Crystal record: Cd2Hg4S3Te3 (P3m1)

The starting structure is that of HgTe (F-43m), with 1/2 of the Te replaced by S and 1/3 of the Hg replaced by Cd in one ordered arrangement.

Method
Structure relaxed by PBEsol in the program VASP. Relaxed separately: the machine-learned potential PET-OMAD-S+D3(BJ).

Computing times, on virtual CPUs of a shared server
Method | k-points | One run
PBEsol (VASP) | 7×7×1 | 2.9 min on 1 CPU
PET-OMAD-S+D3(BJ) | n/a | under 1 s on 1 CPU
One run is the wall time to compute the 12-atom cell from scratch, at fixed geometry with those k-points, plus any analysis of its bands, orbitals and charges, which differs between methods.

The formation energy's elemental references include the S8 molecule.

Structure
data_Cd2Hg4S3Te3
_symmetry_space_group_name_H-M 'P3m1'
_symmetry_Int_Tables_number 156
_cell_length_a 4.371
_cell_length_b 4.371
_cell_length_c 21.476
_cell_angle_alpha 90
_cell_angle_beta 90
_cell_angle_gamma 120
loop_
_atom_site_label
_atom_site_fract_x
_atom_site_fract_y
_atom_site_fract_z
S1 0.6667 0.3333 0.4757
S2 0 0 0.6282
S3 0.3333 0.6667 0.7774
Cd1 0.3333 0.6667 0.659
Cd2 0.6667 0.3333 0.8083
Te1 0 0 0.1221
Te2 0.3333 0.6667 0.3048
Te3 0.6667 0.3333 0.9398
Hg1 0 0 0.9928
Hg2 0.3333 0.6667 0.1755
Hg3 0.6667 0.3333 0.3579
Hg4 0 0 0.5085

Properties
Property | Method and value
Formation energy (eV/atom) | PBEsol gives −0.252, PET-OMAD-S+D3(BJ) gives −0.230
Bulk modulus (GPa) | PBEsol gives 48

mBJ in the program VASP has no result, as it failed a test of convergence.

Stability
At 0 K, PBEsol finds no imaginary vibration at the zone centre, though PET-OMAD-S+D3(BJ) finds a vibration that is very soft or unstable.